V2H (C222)

The starting structure is that of Ta2H (C222), with Ta replaced by V.

VASP relaxed the cell in r2SCAN, with PBE PAW potentials (H, V_sv), a 520 eV cutoff, Gaussian smearing of 0.1 eV. A copy was also relaxed with PBE (VASP) and the machine-learned potential PET-MAD-S 1.6.

Computing times, on virtual CPUs of a shared server
Method | k-points | One run
r2SCAN (VASP) | 15×15×8 | not given
r2SCAN (GPAW) | 15×15×8 | 2.5 min on 2 CPUs
PBE (VASP) | 15×15×8 | not given
LAK (VASP) | 15×15×8 | not given
PET-MAD-S 1.6 | n/a | under 1 s on 1 CPU
One run is the wall time to compute the 3-atom cell from scratch, at fixed geometry with those k-points, plus any analysis of its bands, orbitals and charges, which differs between methods.

The density of states is a broadened average over interpolated bands, and can be 20% or more from the value at the Fermi level itself. The Fermi velocity is from interpolated bands, which at times puts it 10 to 20% too low.

Property | Method and value
Formation energy (eV/atom) | r2SCAN gives −0.188, PBE gives −0.154, PET-MAD-S 1.6 gives −0.176
Volume per atom (Å³) | r2SCAN gives 9.72, PBE gives 9.85, PET-MAD-S 1.6 gives 9.73
Bulk modulus (GPa) | PET-MAD-S 1.6 gives 171
Density of states at E_F (states/eV per atom) | r2SCAN gives 0.64, PBE gives 0.69
Highest phonon at Γ (cm⁻¹) | PBE gives 1509, PET-MAD-S 1.6 gives 1479
Mean Fermi velocity (10⁵ m/s) | r2SCAN gives 3.5, PBE gives 3.3

It has no band gap in r2SCAN, and the states at the Fermi level are mainly V d.

A sample of this composition has been made, with a cell that fits C2/m (quoted by Antonov et al., 2022).

At 0 K, PBE finds no imaginary vibration at the zone centre.

The crystal is orthorhombic (C222). Its primitive cell in POSCAR format:
V2H
1.0
0 -2.176 1.5377
0 2.176 1.5377
-4.3562 0 0
H V
1 2
Direct
0 0 0
0 0.5 0.2702
0.5 0 0.7298